Relaxed structures: SrCu3Ge2

In SrCu3Ge2, one Cu atom in 18 (7-fold site) was replaced by Li, Ni or Ag. All runs used one cell of 36 atoms, in which the atoms and the lattice relaxed.

SrCu3Ge2 (P63/mmc), relaxed in r2SCAN:
{"group": "P6_3/mmc", "cell": {"a": 4.119, "c": 14.464}, "sites": [["Cu", "2a", 0, 0, 0], ["Cu", "4f", "1/3", "2/3", 0.0694], ["Ge", "4f", "1/3", "2/3", 0.6036], ["Sr", "2b", 0, 0, 0.25]]}

SrCu3Ge2 (P63/mmc), relaxed in HSE06:
{"group": "P6_3/mmc", "cell": {"a": 4.168, "c": 14.441}, "sites": [["Cu", "2a", 0, 0, 0], ["Cu", "4f", "1/3", "2/3", 0.0715], ["Ge", "4f", "1/3", "2/3", 0.6028], ["Sr", "2b", 0, 0, 0.25]]}

SrCu3Ge2 (P63/mmc), relaxed in HISS:
{"group": "P6_3/mmc", "cell": {"a": 4.157, "c": 14.414}, "sites": [["Cu", "2a", 0, 0, 0], ["Cu", "4f", "1/3", "2/3", 0.0712], ["Ge", "4f", "1/3", "2/3", 0.6025], ["Sr", "2b", 0, 0, 0.25]]}

Li substituting for Cu (7-fold site) in SrCu3Ge2 (P63/mmc), 1 in 18, relaxed in r2SCAN:
{"group": "P31m", "cell": {"a": 7.148, "c": 14.482}, "sites": [["Cu", "1a", 0, 0, 0.4302], ["Cu", "2b", "1/3", "2/3", 0.0707], ["Cu", "2b", "1/3", "2/3", 0.4308], ["Cu", "3c", 0, 0.3234, 0.9323], ["Cu", "3c", 0, 0.3328, 0.57], ["Cu", "3c", 0, 0.656, 0.0006], ["Cu", "3c", 0, 0.6663, 0.5002], ["Ge", "1a", 0, 0, 0.6033], ["Ge", "1a", 0, 0, 0.8864], ["Ge", "2b", "1/3", "2/3", 0.6033], ["Ge", "2b", "1/3", "2/3", 0.8985], ["Ge", "3c", 0, 0.3335, 0.3973], ["Ge", "3c", 0, 0.3396, 0.1034], ["Li", "1a", 0, 0, 0.0606], ["Sr", "3c", 0, 0.6636, 0.7497], ["Sr", "3c", 0, 0.6674, 0.2509]]}

Li substituting for Cu (7-fold site) in SrCu3Ge2 (P63/mmc), 1 in 18, relaxed in PBEsol:
{"group": "P31m", "cell": {"a": 7.109, "c": 14.271}, "sites": [["Cu", "1a", 0, 0, 0.4297], ["Cu", "2b", "1/3", "2/3", 0.0725], ["Cu", "2b", "1/3", "2/3", 0.4292], ["Cu", "3c", 0, 0.3235, 0.9307], ["Cu", "3c", 0, 0.3323, 0.5713], ["Cu", "3c", 0, 0.657, 0.0007], ["Cu", "3c", 0, 0.6657, 0.5003], ["Ge", "1a", 0, 0, 0.6052], ["Ge", "1a", 0, 0, 0.8849], ["Ge", "2b", "1/3", "2/3", 0.6039], ["Ge", "2b", "1/3", "2/3", 0.898], ["Ge", "3c", 0, 0.3333, 0.3964], ["Ge", "3c", 0, 0.3381, 0.104], ["Li", "1a", 0, 0, 0.0611], ["Sr", "3c", 0, 0.6624, 0.7497], ["Sr", "3c", 0, 0.6674, 0.2509]]}

Li substituting for Cu (7-fold site) in SrCu3Ge2 (P63/mmc), 1 in 18, relaxed in HSE06:
{"group": "P31m", "cell": {"a": 7.23, "c": 14.46}, "sites": [["Cu", "1a", 0, 0, 0.4278], ["Cu", "2b", "1/3", "2/3", 0.0715], ["Cu", "2b", "1/3", "2/3", 0.4284], ["Cu", "3c", 0, 0.3254, 0.9305], ["Cu", "3c", 0, 0.333, 0.5724], ["Cu", "3c", 0, 0.659, 0.0008], ["Cu", "3c", 0, 0.6664, 0.5002], ["Ge", "1a", 0, 0, 0.6026], ["Ge", "1a", 0, 0, 0.888], ["Ge", "2b", "1/3", "2/3", 0.6025], ["Ge", "2b", "1/3", "2/3", 0.8984], ["Ge", "3c", 0, 0.3334, 0.3982], ["Ge", "3c", 0, 0.3397, 0.1028], ["Li", "1a", 0, 0, 0.0637], ["Sr", "3c", 0, 0.6644, 0.75], ["Sr", "3c", 0, 0.6675, 0.2506]]}

Li substituting for Cu (7-fold site) in SrCu3Ge2 (P63/mmc), 1 in 18, relaxed in HISS:
{"group": "P31m", "cell": {"a": 7.212, "c": 14.432}, "sites": [["Cu", "1a", 0, 0, 0.428], ["Cu", "2b", "1/3", "2/3", 0.0707], ["Cu", "2b", "1/3", "2/3", 0.4287], ["Cu", "3c", 0, 0.3261, 0.9307], ["Cu", "3c", 0, 0.333, 0.5722], ["Cu", "3c", 0, 0.6596, 0.0006], ["Cu", "3c", 0, 0.6665, 0.5002], ["Ge", "1a", 0, 0, 0.6021], ["Ge", "1a", 0, 0, 0.8891], ["Ge", "2b", "1/3", "2/3", 0.6023], ["Ge", "2b", "1/3", "2/3", 0.8984], ["Ge", "3c", 0, 0.3334, 0.3986], ["Ge", "3c", 0, 0.3408, 0.1024], ["Li", "1a", 0, 0, 0.0645], ["Sr", "3c", 0, 0.6649, 0.75], ["Sr", "3c", 0, 0.6676, 0.2507]]}

Ni substituting for Cu (7-fold site) in SrCu3Ge2 (P63/mmc), 1 in 18, relaxed in r2SCAN:
{"group": "P31m", "cell": {"a": 7.118, "c": 14.473}, "sites": [["Cu", "1a", 0, 0, 0.4322], ["Cu", "2b", "1/3", "2/3", 0.0709], ["Cu", "2b", "1/3", "2/3", 0.4307], ["Cu", "3c", 0, 0.3332, 0.5689], ["Cu", "3c", 0, 0.3362, 0.9306], ["Cu", "3c", 0, 0.6664, 0.5], ["Cu", "3c", 0, 0.6668, 0.9995], ["Ge", "1a", 0, 0, 0.6047], ["Ge", "1a", 0, 0, 0.9011], ["Ge", "2b", "1/3", "2/3", 0.6037], ["Ge", "2b", "1/3", "2/3", 0.8964], ["Ge", "3c", 0, 0.3215, 0.103], ["Ge", "3c", 0, 0.3325, 0.3959], ["Ni", "1a", 0, 0, 0.0653], ["Sr", "3c", 0, 0.6638, 0.25], ["Sr", "3c", 0, 0.6669, 0.7499]]}

Ni substituting for Cu (7-fold site) in SrCu3Ge2 (P63/mmc), 1 in 18, relaxed in PBEsol:
{"group": "P31m", "cell": {"a": 7.084, "c": 14.259}, "sites": [["Cu", "1a", 0, 0, 0.4305], ["Cu", "2b", "1/3", "2/3", 0.073], ["Cu", "2b", "1/3", "2/3", 0.4291], ["Cu", "3c", 0, 0.3331, 0.5704], ["Cu", "3c", 0, 0.3349, 0.9292], ["Cu", "3c", 0, 0.6653, 0.9997], ["Cu", "3c", 0, 0.6663, 0.5], ["Ge", "1a", 0, 0, 0.6053], ["Ge", "1a", 0, 0, 0.8988], ["Ge", "2b", "1/3", "2/3", 0.6044], ["Ge", "2b", "1/3", "2/3", 0.8962], ["Ge", "3c", 0, 0.322, 0.1039], ["Ge", "3c", 0, 0.3324, 0.3951], ["Ni", "1a", 0, 0, 0.0655], ["Sr", "3c", 0, 0.6638, 0.2499], ["Sr", "3c", 0, 0.6665, 0.7499]]}

Ni substituting for Cu (7-fold site) in SrCu3Ge2 (P63/mmc), 1 in 18, relaxed in HSE06:
{"group": "P31m", "cell": {"a": 7.203, "c": 14.436}, "sites": [["Cu", "1a", 0, 0, 0.4298], ["Cu", "2b", "1/3", "2/3", 0.073], ["Cu", "2b", "1/3", "2/3", 0.4289], ["Cu", "3c", 0, 0.3337, 0.5709], ["Cu", "3c", 0, 0.3378, 0.9281], ["Cu", "3c", 0, 0.667, 0.5001], ["Cu", "3c", 0, 0.6683, 0.9995], ["Ge", "1a", 0, 0, 0.6038], ["Ge", "1a", 0, 0, 0.904], ["Ge", "2b", "1/3", "2/3", 0.6035], ["Ge", "2b", "1/3", "2/3", 0.897], ["Ge", "3c", 0, 0.3189, 0.1019], ["Ge", "3c", 0, 0.3325, 0.3963], ["Ni", "1a", 0, 0, 0.0666], ["Sr", "3c", 0, 0.6631, 0.2499], ["Sr", "3c", 0, 0.6676, 0.7503]]}

Ni substituting for Cu (7-fold site) in SrCu3Ge2 (P63/mmc), 1 in 18, relaxed in HISS:
{"group": "P31m", "cell": {"a": 7.184, "c": 14.409}, "sites": [["Cu", "1a", 0, 0, 0.4304], ["Cu", "2b", "1/3", "2/3", 0.0726], ["Cu", "2b", "1/3", "2/3", 0.4292], ["Cu", "3c", 0, 0.3336, 0.5705], ["Cu", "3c", 0, 0.3381, 0.9283], ["Cu", "3c", 0, 0.6669, 0.5001], ["Cu", "3c", 0, 0.6687, 0.9995], ["Ge", "1a", 0, 0, 0.6037], ["Ge", "1a", 0, 0, 0.9051], ["Ge", "2b", "1/3", "2/3", 0.6031], ["Ge", "2b", "1/3", "2/3", 0.8973], ["Ge", "3c", 0, 0.3181, 0.1013], ["Ge", "3c", 0, 0.3324, 0.3966], ["Ni", "1a", 0, 0, 0.0663], ["Sr", "3c", 0, 0.6628, 0.25], ["Sr", "3c", 0, 0.6675, 0.7503]]}

Ag substituting for Cu (7-fold site) in SrCu3Ge2 (P63/mmc), 1 in 18, relaxed in r2SCAN:
{"group": "P31m", "cell": {"a": 7.172, "c": 14.492}, "sites": [["Ag", "1a", 0, 0, 0.0731], ["Cu", "1a", 0, 0, 0.4305], ["Cu", "2b", "1/3", "2/3", 0.0687], ["Cu", "2b", "1/3", "2/3", 0.4305], ["Cu", "3c", 0, 0.3267, 0.9315], ["Cu", "3c", 0, 0.3328, 0.5705], ["Cu", "3c", 0, 0.6548, 0.9948], ["Cu", "3c", 0, 0.6661, 0.5005], ["Ge", "1a", 0, 0, 0.6032], ["Ge", "1a", 0, 0, 0.8885], ["Ge", "2b", "1/3", "2/3", 0.6028], ["Ge", "2b", "1/3", "2/3", 0.8966], ["Ge", "3c", 0, 0.334, 0.398], ["Ge", "3c", 0, 0.3512, 0.106], ["Sr", "3c", 0, 0.6644, 0.7492], ["Sr", "3c", 0, 0.6705, 0.252]]}

Ag substituting for Cu (7-fold site) in SrCu3Ge2 (P63/mmc), 1 in 18, relaxed in PBEsol:
{"group": "P31m", "cell": {"a": 7.133, "c": 14.28}, "sites": [["Ag", "1a", 0, 0, 0.0733], ["Cu", "1a", 0, 0, 0.4295], ["Cu", "2b", "1/3", "2/3", 0.0703], ["Cu", "2b", "1/3", "2/3", 0.4291], ["Cu", "3c", 0, 0.3268, 0.93], ["Cu", "3c", 0, 0.3326, 0.5718], ["Cu", "3c", 0, 0.6551, 0.9952], ["Cu", "3c", 0, 0.6658, 0.5005], ["Ge", "1a", 0, 0, 0.6045], ["Ge", "1a", 0, 0, 0.8872], ["Ge", "2b", "1/3", "2/3", 0.6036], ["Ge", "2b", "1/3", "2/3", 0.896], ["Ge", "3c", 0, 0.334, 0.397], ["Ge", "3c", 0, 0.3501, 0.1068], ["Sr", "3c", 0, 0.6637, 0.7492], ["Sr", "3c", 0, 0.6704, 0.252]]}

Ag substituting for Cu (7-fold site) in SrCu3Ge2 (P63/mmc), 1 in 18, relaxed in HSE06:
{"group": "P31m", "cell": {"a": 7.255, "c": 14.474}, "sites": [["Ag", "1a", 0, 0, 0.0738], ["Cu", "1a", 0, 0, 0.4279], ["Cu", "2b", "1/3", "2/3", 0.0707], ["Cu", "2b", "1/3", "2/3", 0.4287], ["Cu", "3c", 0, 0.3276, 0.9294], ["Cu", "3c", 0, 0.3333, 0.5725], ["Cu", "3c", 0, 0.6554, 0.9954], ["Cu", "3c", 0, 0.6666, 0.5005], ["Ge", "1a", 0, 0, 0.6022], ["Ge", "1a", 0, 0, 0.8895], ["Ge", "2b", "1/3", "2/3", 0.6026], ["Ge", "2b", "1/3", "2/3", 0.8974], ["Ge", "3c", 0, 0.3341, 0.3984], ["Ge", "3c", 0, 0.3496, 0.1051], ["Sr", "3c", 0, 0.6645, 0.7497], ["Sr", "3c", 0, 0.6699, 0.2515]]}

Ag substituting for Cu (7-fold site) in SrCu3Ge2 (P63/mmc), 1 in 18, relaxed in HISS:
{"group": "P31m", "cell": {"a": 7.237, "c": 14.44}, "sites": [["Ag", "1a", 0, 0, 0.0734], ["Cu", "1a", 0, 0, 0.4288], ["Cu", "2b", "1/3", "2/3", 0.0709], ["Cu", "2b", "1/3", "2/3", 0.4287], ["Cu", "3c", 0, 0.3273, 0.9296], ["Cu", "3c", 0, 0.3327, 0.5721], ["Cu", "3c", 0, 0.655, 0.9955], ["Cu", "3c", 0, 0.666, 0.5005], ["Ge", "1a", 0, 0, 0.6025], ["Ge", "1a", 0, 0, 0.8896], ["Ge", "2b", "1/3", "2/3", 0.6019], ["Ge", "2b", "1/3", "2/3", 0.8981], ["Ge", "3c", 0, 0.3338, 0.3987], ["Ge", "3c", 0, 0.3496, 0.1046], ["Sr", "3c", 0, 0.6639, 0.7497], ["Sr", "3c", 0, 0.6698, 0.2516]]}
